Relaxed structures: ZrS

In ZrS, every Zr atom was replaced by Ti or Mo. Each began in the structure of ZrS, and the atoms and the lattice relaxed within its symmetry.

TiS (P4/nmm), relaxed in PBEsol (our DFT code):
{"group": "P4/nmm", "origin": 2, "cell": {"a": 3.332, "c": 5.321}, "sites": [["S", "2c", 0.25, 0.25, 0.2912], ["Ti", "2c", 0.25, 0.25, 0.8267]]}

TiS (P4/nmm), relaxed in PBE (CP2K) (doubtful: it relaxed to a cell whose proportions differ from the given one's by over 8%):
{"group": "P4/nmm", "origin": 2, "cell": {"a": 3.32, "c": 5.994}, "sites": [["S", "2c", 0.25, 0.25, 0.2747], ["Ti", "2c", 0.25, 0.25, 0.8534]]}

TiS (P4/nmm), held on the lattice of ZrS, relaxed in PBEsol (our DFT code):
{"group": "P4/nmm", "origin": 2, "cell": {"a": 3.579, "c": 5.397}, "sites": [["S", "2c", 0.25, 0.25, 0.2715], ["Ti", "2c", 0.25, 0.25, 0.8178]]}
